Trigonal Ca2CdZn3Se6 from first principles

Ca2CdZn3Se6 was derived from Mg2CdZn3S6 (P3m1; itself made from ZnS by substitution) by replacing S by Se, then replacing Mg by Ca.

Our DFT code relaxed the cell in r2SCAN, with our DFT code's soft PAW datasets, plane waves to 500 eV, Gaussian smearing of 0.02 eV. That geometry also served for the hybrid HSE06 (our DFT code). A copy was also relaxed with PBEsol (our DFT code).

Computing times, on virtual CPUs of a shared AMD EPYC server
Method | k-points | One run
r2SCAN (our DFT code) | 7×7×1 | 53 s on 1 CPU
PBEsol (our DFT code) | 7×7×1 | 34 s on 1 CPU
TASK (GPAW) | 7×7×1 | not given
HISS (our DFT code) | 4×4×1 | 47 s on 2 CPUs
HSE06 (our DFT code) | 4×4×1 | 41 s on 2 CPUs
One run is the wall time to compute the 12-atom cell from scratch, at fixed geometry with those k-points, plus any analysis of its bands, orbitals and charges, which differs between methods.

A machine-learned potential finds that this structure, once disturbed, distorts and gains at least 39 meV per atom.

data_Ca2CdZn3Se6
_symmetry_space_group_name_H-M 'P3m1'
_symmetry_Int_Tables_number 156
_cell_length_a 4.215
_cell_length_b 4.215
_cell_length_c 21.459
_cell_angle_alpha 90
_cell_angle_beta 90
_cell_angle_gamma 120
loop_
_atom_site_label
_atom_site_fract_x
_atom_site_fract_y
_atom_site_fract_z
Ca1 0 0 0.3211
Ca2 0 0 0.683
Se1 0 0 0.1154
Se2 0.3333 0.6667 0.2629
Se3 0 0 0.4542
Se4 0.3333 0.6667 0.6247
Se5 0 0 0.8168
Se6 0.3333 0.6667 0.9669
Zn1 0 0 0.0008
Zn2 0.3333 0.6667 0.149
Zn3 0.3333 0.6667 0.8527
Cd1 0.3333 0.6667 0.5024

At 0 K, r2SCAN finds a vibration that is very soft or unstable.

Property | r2SCAN | HSE06 | PBEsol
Band gap (eV) | 1.74 | 2.19 | 1.17
Formation energy (eV/atom) | −1.144 | n/a | −0.933
Volume per atom (Å³) | 27.51 | n/a | 26.87
Harmonic-mean electron mass (m_e) | 0.166 | n/a | 0.132

In r2SCAN the gap is direct; the valence edge is mainly Se p; the conduction edge is mainly Zn s and Se s. TASK in the program GPAW disagrees on the band gap, giving 2.78 eV.